Crystal record: CuMnBiSe3 (P21/m)

The starting structure is a calculated one from the Alexandria database (agm005033375).

HSE06: hybrid DFT (our DFT code), gave the structure
r2SCAN: meta-GGA DFT (our DFT code), relaxed for itself
MACE-MPA-0: machine-learned potential, relaxed for itself

Computing times, on virtual CPUs of a shared Intel Xeon server
Method | k-points | One run
HSE06 (our DFT code) | 2×4×2 | 6.9 min on 4 CPUs
r2SCAN (our DFT code) | 3×6×3 | 2.1 min on 8 CPUs
r2SCAN+rVV10 (our DFT code) | 3×6×3 | 3.4 min on 2 CPUs
HISS (our DFT code) | 2×4×2 | 3.8 min on 6 CPUs
MACE-MPA-0 | n/a | 1.1 s on 1 CPU
PBEsol+DMFT (w2dynamics) | 8×4×4 | not given
One run is the wall time to compute the 12-atom cell from scratch, at fixed geometry with those k-points, plus any analysis of its bands, orbitals and charges, which differs between methods. Semilocal runs correct the energies, forces and stresses of HSE06 (our DFT code) for a coarse k-mesh, and a single run's time leaves them out. DMFT's k-points and times are for primitive cells, which can have fewer atoms, and one run covers its bands and all the iterations of its loop.

Spin-orbit coupling is left out of the properties listed below, though the crystal holds Bi. The formation energy's elemental references include antiferromagnetic fcc Mn. The HSE06 k-mesh is coarse, which can put its gap about 0.05 eV off. Bulk CuMnBiSe3 was computed with parallel spins. At its relaxed geometry under PBEsol, the lower of two antiparallel starts ends about 85 meV per magnetic atom lower, so the moment, gap and stability given are not the ground state's.

The crystal is monoclinic (P21/m). Its primitive cell in fractional coordinates:
a, b, c = 8.13, 4.057, 8.624 Å; α, β, γ = 90°, 104.99°, 90°
Mn 0.8213 0.75 0.3259
Mn 0.1787 0.25 0.6741
Cu 0.4138 0.75 0.9457
Cu 0.5862 0.25 0.0543
Se 0.408 0.75 0.6359
Se 0.592 0.25 0.3641
Se 0.7393 0.75 0.0177
Se 0.2607 0.25 0.9823
Se 0.9256 0.75 0.6415
Se 0.0744 0.25 0.3585
Bi 0.3054 0.75 0.2958
Bi 0.6946 0.25 0.7042

At 0 K, PBEsol in our DFT code finds no imaginary vibration at the zone centre, though MACE-MPA-0 finds it unstable against strain.

Property | HSE06 | r2SCAN | MACE-MPA-0
Band gap (eV) | 0.77 | 0.27 | n/a
Formation energy (eV/atom) | −0.513 | −0.469 | −0.293
Spin moment per atom (μB) | 0.83 | 0.83 | n/a
Volume per atom (Å³) | 22.90 | 22.68 | 23.23

Local-orbital LDA in the program GPAW disagrees on the band gap, giving 0.00 eV. LDA in the program GPAW disagrees on the band gap, giving 0.00 eV. Dynamical mean-field theory (PBEsol+DMFT in w2dynamics; U = 6 eV and J = 0.76 eV on Mn d; a static U of 3 eV on Se p) describes the paramagnet at 600 K. Such results depend on U and J, and a gap is typically 0.6 eV off. The paramagnet is an insulator, whose states are 9% Mn d just below the gap and 1% just above. It has a gap of about 0.7 eV and unscreened d moments of up to 4.8 μB.